Relaxed structures: VRuNb2O8

Biaxial strain was applied to VRuNb2O8 in the (001) plane. Positive strain is tensile. Indices refer to the conventional cell of the ordered crystal (Immm). The atoms and the rest of the lattice relaxed, so that the only stress is the imposed one.

VRuNb2O8 (Immm), -2% biaxial strain in the (001) plane, spin-polarized, relaxed in PBEsol (VASP) (doubtful):
{"group": "Immm", "cell": {"a": 5.785, "b": 6.503, "c": 6.743}, "sites": [["Nb", "4f", 0.2495, 0.5, 0], ["O", "4i", 0, 0, 0.2945], ["O", "4j", 0, 0.5, 0.2042], ["O", "8n", 0.2371, 0.1988, 0], ["Ru", "2b", 0, 0.5, 0.5], ["V", "2a", 0, 0, 0]]}

VRuNb2O8 (Immm), -1% biaxial strain in the (001) plane, spin-polarized, relaxed in PBEsol (VASP) (doubtful):
{"group": "Immm", "cell": {"a": 5.844, "b": 6.57, "c": 6.712}, "sites": [["Nb", "4f", 0.2493, 0.5, 0], ["O", "4i", 0, 0, 0.2963], ["O", "4j", 0, 0.5, 0.2026], ["O", "8n", 0.2378, 0.199, 0], ["Ru", "2b", 0, 0.5, 0.5], ["V", "2a", 0, 0, 0]]}

VRuNb2O8 (Immm), +1% biaxial strain in the (001) plane, spin-polarized, relaxed in PBEsol (VASP) (doubtful):
{"group": "Immm", "cell": {"a": 5.962, "b": 6.652, "c": 6.703}, "sites": [["Nb", "4f", 0.2491, 0, 0.5], ["O", "4g", 0, 0.2991, 0], ["O", "4h", 0, 0.1998, 0.5], ["O", "8m", 0.2392, 0, 0.1994], ["Ru", "2b", 0, 0.5, 0.5], ["V", "2a", 0, 0, 0]]}

VRuNb2O8 (Immm), +2% biaxial strain in the (001) plane, spin-polarized, relaxed in PBEsol (VASP) (doubtful):
{"group": "Immm", "cell": {"a": 6.022, "b": 6.622, "c": 6.769}, "sites": [["Nb", "4f", 0.2491, 0, 0.5], ["O", "4g", 0, 0.3002, 0], ["O", "4h", 0, 0.1985, 0.5], ["O", "8m", 0.2401, 0, 0.1996], ["Ru", "2b", 0, 0.5, 0.5], ["V", "2a", 0, 0, 0]]}

VRuNb2O8 (Immm), +2% biaxial strain in the (001) plane, other dimensions held, spin-polarized, relaxed in PBEsol (VASP) (doubtful):
{"group": "Immm", "cell": {"a": 6.022, "b": 6.682, "c": 6.769}, "sites": [["Nb", "4f", 0.2491, 0, 0.5], ["O", "4g", 0, 0.3009, 0], ["O", "4h", 0, 0.1984, 0.5], ["O", "8m", 0.2398, 0, 0.1994], ["Ru", "2b", 0, 0.5, 0.5], ["V", "2a", 0, 0, 0]]}
